Relaxed structures: Pb2FeNbO6

In Pb2FeNbO6, every Fe atom was replaced by Al or Ti. Each began in the structure of Pb2FeNbO6, and the atoms and the lattice relaxed within its symmetry.

Pb2AlNbO6 (P4/mmm), held on the lattice of Pb2FeNbO6, relaxed in PBE (VASP):
{"group": "P4/mmm", "cell": {"a": 3.988, "c": 8.203}, "sites": [["Al", "1b", 0, 0, 0.5], ["Nb", "1a", 0, 0, 0], ["O", "2e", 0, 0.5, 0.5], ["O", "2f", 0, 0.5, 0], ["O", "2g", 0, 0, 0.2493], ["Pb", "2h", 0.5, 0.5, 0.2849]]}
